Computed properties of Ti3WCo2Ge3 (Amm2)

The starting structure is that of TiCoGe (P-62m), with 1/3 of the Co replaced by W in one ordered arrangement.

Method
PBEsol: plane-wave DFT (our DFT code), gave the structure
HSE06: hybrid DFT (our DFT code), relaxed for itself
SevenNet-l3i5: machine-learned potential, relaxed for itself

Computing times, on virtual CPUs of a shared AMD EPYC server
Method | k-points | One run
PBEsol (our DFT code) | 10×6×6 | 61 s on 1 CPU
HLE17 (VASP) | 10×6×6 | not given
r2SCAN (VASP) | 10×6×6 | not given
HSE06 (our DFT code) | 10×6×6 | 2.6 min on 8 CPUs
HISS (our DFT code) | 10×6×6 | 87 s on 8 CPUs
SevenNet-l3i5 | n/a | under 1 s on 1 CPU
One run is the wall time to compute the 9-atom cell from scratch, at fixed geometry with those k-points, plus any analysis of its bands, orbitals and charges, which differs between methods.

A machine-learned potential finds that this structure, once disturbed, distorts and gains at least 7 meV per atom. The properties listed below are for a state with no moment on Co. HSE06 tends to make a metal's bands too wide and its moments too large, so a GGA is often nearer to measurement. The density of states is a broadened average over interpolated bands, and can be 20% or more from the value at the Fermi level itself.

Structure
The crystal is orthorhombic (Amm2). Its primitive cell in JSON:
{"lattice_angstrom": [[3.4836, 0.0, 0.0], [0.0, 5.4728, 3.3034], [0.0, -5.4728, 3.3034]], "species": ["Ti", "Ti", "Ti", "Co", "Co", "Ge", "Ge", "Ge", "W"], "fractional": [[0.5, 0.5805, 0.5805], [0.5, 0.4169, 0.0186], [0.5, 0.0186, 0.4169], [0.0, 0.7464, 0.9991], [0.0, 0.9991, 0.7464], [0.0, 0.3414, 0.6883], [0.0, 0.6883, 0.3414], [0.5, 0.9657, 0.9657], [0.0, 0.243, 0.243]]}

Stability
At 0 K, SevenNet-l3i5 finds it unstable, with imaginary vibration in a supercell of 72 atoms (down to 55i cm⁻¹).

Properties
Method | Formation energy (eV/atom) | Volume per atom (Å³) | Bulk modulus (GPa) | Density of states at E_F (states/eV per atom)
PBEsol | −0.582 | 14.00 | n/a | 0.62
HSE06 | −0.418 | 14.07 | n/a | 0.39
SevenNet-l3i5 | −0.582 | 14.53 | 173 | n/a

It has no band gap in PBEsol, and the states at the Fermi level are mainly Ti d and Co d. It has none in HSE06 or HISS either.